Trigonal KAgC2N2 from first principles

This crystal was derived from NaAgC2N2 (C2/c) by replacing Na by K.

VASP relaxed the cell in r2SCAN, with PBE PAW potentials (C, N, K_sv, Ag), a 520 eV cutoff, Gaussian smearing of 0.02 eV. That geometry also served for the hybrid HSE06 (Quantum ESPRESSO). A copy was also relaxed with PBEsol (VASP).

Computing times, on virtual CPUs of a shared Intel Xeon server
Method | k-points | One run
r2SCAN (VASP) | 7×7×7 | not given
PBEsol (VASP) | 7×7×7 | not given
HSE06 (Quantum ESPRESSO) | 4×4×4 | 27 min on 16 CPUs
RS-DDH (VASP) | 4×4×4 | not given
HSE06+BSE (VASP) | 7×7×7 | not given
One run is the wall time to compute the 6-atom cell from scratch, at fixed geometry with those k-points, plus any analysis of its bands, orbitals and charges, which differs between methods. One run of RS-DDH (VASP) leaves out the run for its permittivity. The time of a method with +BSE in its name includes its semilocal bands and screening, but not the run whose gap it borrows.

The HSE06 k-mesh misses a band edge, which was reached by a step of 0.18 eV along the r2SCAN bands. The formation energy's elemental references include diamond-cubic C. Optical values are for the mean permittivity over polarisations, from direct transitions, broadened by 0.1 eV or more, and lack excitons, local fields and phonons. They have a k-mesh of their own (12×12×12), which can leave them a few per cent off. For HSE06 they come from the transitions of r2SCAN, all moved by the difference between the direct gaps, which can jump by a few tenths of an eV where that gap changes its k-point or its bands. The onset of absorption is not the band gap. In tests on known crystals, it was typically 23% too low in PBEsol and 8% too low in r2SCAN, but 9% too high with the hybrid HSE06.

Method | Band gap (eV) | Formation energy (eV/atom) | Volume per atom (Å³) | Onset of strong absorption (10 per μm), in eV
r2SCAN | 3.62 | −0.093 | 23.12 | 3.79
HSE06 | 4.59 | n/a | n/a | 4.74
PBEsol | 3.35 | 0.051 | 23.47 | 3.53

In r2SCAN the gap is indirect; the valence edge is mainly Ag d and Ag s; the conduction edge is mainly Ag p and N p. LDA in the program Quantum ESPRESSO disagrees on the volume per atom, giving 20.05 Å³. The hybrid RS-DDH in the program VASP disagrees on the band gap, giving 6.47 eV. Excitons were added by the Bethe-Salpeter equation (HSE06+BSE, in VASP), on r2SCAN bands moved rigidly to the gap of HSE06. In tests, such excitons' binding energies lay 10 to 90% above those of published calculations. The ions are held still. In a polar crystal their screening weakens the real binding, at times severalfold if it is well under 1 eV. The equation's k-mesh and limited bands can put its refractive index 5% off, or 10% near the absorption edge. HSE06's gap is often 1 to 3 eV too narrow in a wide-gap crystal, and about 1 eV in a thin film, which puts the excitons too low by as much, and an index up to 15% too high. In HSE06+BSE, the lowest direct exciton's binding energy is 1.72 eV, the lowest bright exciton's energy is 3.00 eV, the onset of strong absorption is 2.83 eV and the mean refractive index at 589 nm is 1.81. The binding energy counts from the smallest direct gap, and that exciton is bright.

At 0 K, PBEsol finds almost no stiffness against one strain.

data_KAgC2N2
_symmetry_space_group_name_H-M 'R-3m'
_symmetry_Int_Tables_number 166
_cell_length_a 4.122
_cell_length_b 4.122
_cell_length_c 28.288
_cell_angle_alpha 90
_cell_angle_beta 90
_cell_angle_gamma 120
loop_
_atom_site_label
_atom_site_fract_x
_atom_site_fract_y
_atom_site_fract_z
C1 0 0 0.0717
N1 0 0 0.1129
K1 0 0 0.5
Ag1 0 0 0